Cu4Pd2Co8NiPt (I4/mmm)

Cu4Pd2Co8NiPt was built from Ir2RhCo4Ni (P4/mmm) by replacing Ir by Cu, then replacing Rh by Pd, then replacing 50% of the Ni by Pt in an ordered pattern.

How was it computed?
Our DFT code relaxed the cell in r2SCAN, with our DFT code's soft PAW datasets, plane waves to 500 eV, Gaussian smearing of 0.1 eV. That geometry also served for the hybrid HSE06 (our DFT code).

Computing times, on virtual CPUs of a shared AMD EPYC server
Method | k-points | One run
r2SCAN (our DFT code) | 6×6×6 | 2.2 min on 2 CPUs
r2SCAN (VASP) | 6×6×6 | not given
v2-sregTM (VASP) | 6×6×6 | not given
r2SCAN (our DFT code, second run) | 6×6×6 | 65 s on 2 CPUs
HSE06 (our DFT code) | 6×6×6 | 3 min on 16 CPUs
PBEsol+DMFT (w2dynamics) | 8×8×8 | not given
One run is the wall time to compute the 16-atom cell from scratch, at fixed geometry with those k-points, plus any analysis of its bands, orbitals and charges, which differs between methods. DMFT's k-points and times are for primitive cells, which can have fewer atoms, and one run covers its bands and all the iterations of its loop.

r2SCAN tends to overstate a metal's moments. HSE06 tends to make a metal's bands too wide and its moments too large, so a GGA is often nearer to measurement. The density of states is a broadened average over interpolated bands, and can be 20% or more from the value at the Fermi level itself. Bulk Cu4Pd2Co8NiPt was computed with parallel spins. At its relaxed geometry under PBEsol, the lower of two antiparallel starts ends about 45 meV per magnetic atom higher, and no other order was tried. The k-mesh alone can make changes of about 3% in the density of states, so its trend here is hardly resolved.

What does the calculation predict?
Property | r2SCAN | HSE06
Formation energy (eV/atom) | 0.066 | n/a
Spin moment per atom (μB) | 1.07 | 1.12
Volume per atom (Å³) | 11.95 | n/a
Density of states within 0.4 eV of E_F (states/eV per atom) | 0.83 | 0.39

It has no band gap in r2SCAN, and the states at the Fermi level are mainly Co d. It has none in HSE06 either. LDA in our DFT code disagrees on the density of states within 0.4 eV of E_F, giving 1.22 states/eV per atom. PBEsol in the program VASP disagrees on the density of states within 0.4 eV of E_F, giving 1.20 states/eV per atom. Dynamical mean-field theory (PBEsol+DMFT in w2dynamics; U = 7.3 eV and J = 0.88 eV on Co d; U = 8.5 eV and J = 0.93 eV on Ni d; U = 5.1 eV and J = 0.7 eV on Pd d) describes the paramagnet at 600 K. Such results depend on U and J. The paramagnet is a metal whose quasiparticles are damped, so its mass enhancement is rough. It has a mass enhancement of 3.8 and unscreened d moments of up to 1.4 μB.

What is known of its stability?
At 0 K, the machine-learned potential MACE-MPA-0 finds no imaginary vibration in a supercell of 64 atoms. In r2SCAN it is unstable against its elements.

Where are the atoms?
data_Cu4Pd2Co8NiPt
_symmetry_space_group_name_H-M 'I4/mmm'
_symmetry_Int_Tables_number 139
_cell_length_a 5
_cell_length_b 5
_cell_length_c 15.3
_cell_angle_alpha 90
_cell_angle_beta 90
_cell_angle_gamma 90
loop_
_atom_site_label
_atom_site_fract_x
_atom_site_fract_y
_atom_site_fract_z
Co1 0.2554 0.2554 0.1222
Pt1 0 0 0
Ni1 0 0 0.5
Pd1 0 0.5 0.25
Cu1 0 0 0.2484
Cu2 0 0.5 0